Relaxed structures: Hf4GaGeC2

Films of Hf4GaGeC2 with (11-20) faces were cut to different thicknesses. Each has the bulk's composition, and bare surfaces. Indices refer to the conventional cell of the ordered crystal (P-6m2). The in-plane lattice was held at the bulk's, and all atoms relaxed.

The (11-20) surface of Hf4GaGeC2 (P-6m2), 4.9 Å film, relaxed in r2SCAN:
24
Lattice="13.6598 0 0 0 5.6991 0 0 0 16.2612" pbc="T T F"
Hf 2.299 0.842 6.527
Hf 11.361 0.842 6.527
Hf 4.507 2.927 6.502
Hf 9.152 2.927 6.502
C 3.445 4.758 6.616
C 10.215 4.758 6.616
Ge 6.83 1.426 6.769
Ga 0 2.413 6.792
Ga 0 0.082 8.131
C 3.446 1.895 8.131
C 10.214 1.895 8.131
Ge 6.83 3.726 8.131
Hf 2.113 3.84 8.131
Hf 11.547 3.84 8.131
Hf 4.77 5.66 8.131
Hf 8.89 5.66 8.131
Ge 6.83 1.426 9.492
Ga 0 2.413 9.469
C 3.445 4.758 9.645
C 10.215 4.758 9.645
Hf 2.299 0.842 9.734
Hf 11.361 0.842 9.734
Hf 4.507 2.927 9.76
Hf 9.152 2.927 9.76

The (11-20) surface of Hf4GaGeC2 (P-6m2), 4.9 Å film, relaxed in PBEsol:
24
Lattice="13.6432 0 0 0 5.6485 0 0 0 16.2612" pbc="T T F"
Hf 4.528 2.896 6.542
Hf 9.115 2.896 6.542
Hf 2.28 0.836 6.559
Hf 11.363 0.836 6.559
C 3.445 4.716 6.612
C 10.198 4.716 6.612
Ge 6.822 1.376 6.78
Ga 0 2.433 6.793
Ga 0 0.056 8.131
C 3.431 1.874 8.131
C 10.212 1.874 8.131
Ge 6.822 3.717 8.131
Hf 2.135 3.804 8.131
Hf 11.509 3.804 8.131
Hf 4.751 5.621 8.131
Hf 8.892 5.621 8.131
Ge 6.822 1.376 9.481
Ga 0 2.433 9.468
C 3.445 4.716 9.649
C 10.198 4.716 9.649
Hf 2.28 0.836 9.702
Hf 11.363 0.836 9.702
Hf 4.528 2.896 9.719
Hf 9.115 2.896 9.719

The (11-20) surface of Hf4GaGeC2 (P-6m2), 6.5 Å film, relaxed in r2SCAN:
32
Lattice="13.6598 0 0 0 5.6991 0 0 0 17.8918" pbc="T T F"
Hf 2.297 0.846 6.517
Hf 11.362 0.846 6.517
Hf 4.557 2.966 6.469
Hf 9.103 2.966 6.469
C 3.434 4.763 6.64
C 10.226 4.763 6.64
Ge 6.83 1.455 7.01
Ga 0 2.318 7.253
Ge 6.83 3.887 7.758
Ga 0 5.555 7.891
C 3.486 1.905 8.06
C 10.174 1.905 8.06
Hf 4.759 5.676 8.147
Hf 8.901 5.676 8.147
Hf 2.171 3.832 8.175
Hf 11.489 3.832 8.175
Hf 2.171 0.982 9.716
Hf 11.489 0.982 9.716
Hf 4.759 2.826 9.745
Hf 8.901 2.826 9.745
C 3.486 4.754 9.832
C 10.174 4.754 9.832
Ga 0 2.706 10.001
Ge 6.83 1.038 10.134
Ga 0 5.167 10.639
Ge 6.83 4.305 10.882
C 3.434 1.913 11.252
C 10.226 1.913 11.252
Hf 4.557 0.116 11.423
Hf 9.103 0.116 11.423
Hf 2.297 3.696 11.374
Hf 11.362 3.696 11.374

The (11-20) surface of Hf4GaGeC2 (P-6m2), 6.5 Å film, relaxed in PBEsol:
32
Lattice="13.6432 0 0 0 5.6485 0 0 0 17.8918" pbc="T T F"
Hf 2.29 0.845 6.534
Hf 11.353 0.845 6.534
Hf 4.562 2.936 6.512
Hf 9.081 2.936 6.512
C 3.418 4.714 6.639
C 10.225 4.714 6.639
Ge 6.822 1.436 7.128
Ga 0 2.31 7.261
Ge 6.822 3.89 7.78
Ga 0 5.495 7.889
C 3.461 1.885 8.068
C 10.183 1.885 8.068
Hf 2.171 3.788 8.183
Hf 11.472 3.788 8.183
Hf 4.725 5.625 8.166
Hf 8.918 5.625 8.166
Hf 2.171 0.964 9.709
Hf 11.472 0.964 9.709
Hf 4.725 2.801 9.726
Hf 8.918 2.801 9.726
C 3.461 4.709 9.824
C 10.183 4.709 9.824
Ga 0 2.671 10.002
Ge 6.822 1.065 10.111
Ga 0 5.135 10.63
Ge 6.822 4.26 10.764
C 3.418 1.89 11.253
C 10.225 1.89 11.253
Hf 4.562 0.112 11.38
Hf 9.081 0.112 11.38
Hf 2.29 3.669 11.357
Hf 11.353 3.669 11.357

The (11-20) surface of Hf4GaGeC2 (P-6m2), 8.2 Å film, relaxed in r2SCAN:
40
Lattice="13.6598 0 0 0 5.6991 0 0 0 19.5223" pbc="T T F"
Hf 2.293 0.83 6.539
Hf 11.367 0.83 6.539
Hf 4.595 2.925 6.476
Hf 9.065 2.925 6.476
C 3.477 4.766 6.596
C 10.183 4.766 6.596
Ge 6.83 1.361 6.68
Ga 0 2.298 7.275
Ge 6.83 3.778 7.851
Ga 0 5.543 7.956
C 3.501 1.903 8.088
C 10.159 1.903 8.088
Hf 2.239 3.822 8.12
Hf 11.421 3.822 8.12
Hf 4.784 5.694 8.084
Hf 8.875 5.694 8.084
Hf 2.19 0.979 9.761
Ge 6.83 1.047 9.761
Hf 11.47 0.979 9.761
Hf 4.738 2.874 9.761
Hf 8.922 2.874 9.761
Ga 0 3.248 9.761
C 3.526 4.78 9.761
C 10.134 4.78 9.761
C 3.501 1.903 11.434
C 10.159 1.903 11.434
Hf 2.239 3.822 11.402
Hf 11.421 3.822 11.402
Hf 4.784 5.694 11.438
Hf 8.875 5.694 11.438
Ga 0 5.543 11.567
Ge 6.83 3.778 11.672
Ga 0 2.298 12.247
Ge 6.83 1.361 12.842
C 3.477 4.766 12.926
C 10.183 4.766 12.926
Hf 2.293 0.83 12.984
Hf 11.367 0.83 12.984
Hf 4.595 2.925 13.047
Hf 9.065 2.925 13.047

The (11-20) surface of Hf4GaGeC2 (P-6m2), 8.2 Å film, relaxed in PBEsol:
40
Lattice="13.6432 0 0 0 5.6485 0 0 0 19.5223" pbc="T T F"
Hf 4.611 2.895 6.529
Hf 9.032 2.895 6.529
Hf 2.291 0.835 6.566
Hf 11.352 0.835 6.566
C 3.467 4.719 6.607
C 10.176 4.719 6.607
Ge 6.822 1.315 6.737
Ga 0 2.303 7.264
Ge 6.822 3.752 7.925
Ga 0 5.497 7.973
C 3.48 1.887 8.103
C 10.163 1.887 8.103
Hf 2.236 3.789 8.128
Hf 11.407 3.789 8.128
Hf 4.758 5.647 8.104
Hf 8.886 5.647 8.104
Hf 2.182 0.972 9.761
Ge 6.822 1.027 9.761
Hf 11.461 0.972 9.761
Hf 4.717 2.849 9.761
Hf 8.927 2.849 9.761
Ga 0 3.183 9.761
C 3.496 4.737 9.761
C 10.147 4.737 9.761
C 3.48 1.887 11.42
C 10.163 1.887 11.42
Hf 2.236 3.789 11.394
Hf 11.407 3.789 11.394
Hf 4.758 5.647 11.418
Hf 8.886 5.647 11.418
Ga 0 5.497 11.55
Ge 6.822 3.752 11.598
Ga 0 2.303 12.258
Ge 6.822 1.315 12.785
C 3.467 4.719 12.915
C 10.176 4.719 12.915
Hf 2.291 0.835 12.956
Hf 11.352 0.835 12.956
Hf 4.611 2.895 12.994
Hf 9.032 2.895 12.994
